Tetragonal Fe3Au2 from first principles

This crystal was modelled from Mn3Ni2 (P4/mmm; itself a constructed crystal) by replacing Mn by Fe, then replacing Ni by Au.

How was it computed?
Structure relaxed by PBEsol in our DFT code. Relaxed separately: the hybrid HSE06 (our DFT code).

Computing times, on virtual CPUs of a shared AMD EPYC server
Method | k-points | One run
PBEsol (our DFT code) | 12×12×2 | 1.7 min on 1 CPU
r2SCAN (Quantum ESPRESSO) | 12×12×2 | not given
SCAN+rVV10 (VASP) | 12×12×2 | not given
HSE06 (our DFT code) | 11×11×2 | 51 s on 16 CPUs
PBEsol+DMFT (w2dynamics) | 12×12×2 | not given
One run is the wall time to compute the 10-atom cell from scratch, at fixed geometry with those k-points, plus any analysis of its bands, orbitals and charges, which differs between methods. DMFT's k-points and times are for primitive cells, which can have fewer atoms, and one run covers its bands and all the iterations of its loop.

A machine-learned potential finds that this structure, once disturbed, distorts and gains at least 16 meV per atom. HSE06 tends to make a metal's bands too wide and its moments too large, so a GGA is often nearer to measurement. Bulk Fe3Au2 was computed with parallel spins. At its relaxed geometry under PBEsol, the lower of two antiparallel starts ends within 15 meV per magnetic atom, so the true order is left open.

Where are the atoms?
The crystal is tetragonal (P4/mmm). Its primitive cell in extended XYZ format, in Å:
10
Lattice="2.7624 0 0 0 0 -2.7624 0 18.0527 0" pbc="T T T"
Fe 0 0 0
Fe 1.381 9.026 -1.381
Fe 0 3.8 0
Fe 0 14.253 0
Fe 0 7.59 0
Fe 0 10.463 0
Au 1.381 1.899 -1.381
Au 1.381 16.153 -1.381
Au 1.381 5.697 -1.381
Au 1.381 12.355 -1.381

What is known of its stability?
At 0 K, PBEsol finds no imaginary vibration at the zone centre, though the machine-learned potential MACE-MPA-0 finds it unstable, with imaginary vibration in a supercell of 40 atoms (down to 33i cm⁻¹). In PBEsol it is unstable against its elements.

What does the calculation predict?
Property | PBEsol | HSE06
Formation energy (eV/atom) | 0.170 | −0.018
Spin moment per atom (μB) | 1.63 | 1.96
Volume per atom (Å³) | 13.78 | 15.14
Bulk modulus (GPa) | 176 | n/a

It has no band gap in PBEsol, and the states at the Fermi level are mainly Fe d. It has none in HSE06 either. The force field EAM has no result, as it relaxes the crystal to another structure. Dynamical mean-field theory (PBEsol+DMFT in w2dynamics; U = 6.6 eV and J = 0.82 eV on Fe d) describes the paramagnet at 600 K. Such results depend on U and J. The paramagnet is a bad metal, in which d electrons of Fe scatter too strongly to form quasiparticles, so it has no mass enhancement. It has unscreened d moments of up to 2.6 μB.

What has been measured?
A sample of this composition has been made, with a cell that fits Fm-3m (Muñoz et al., 2013).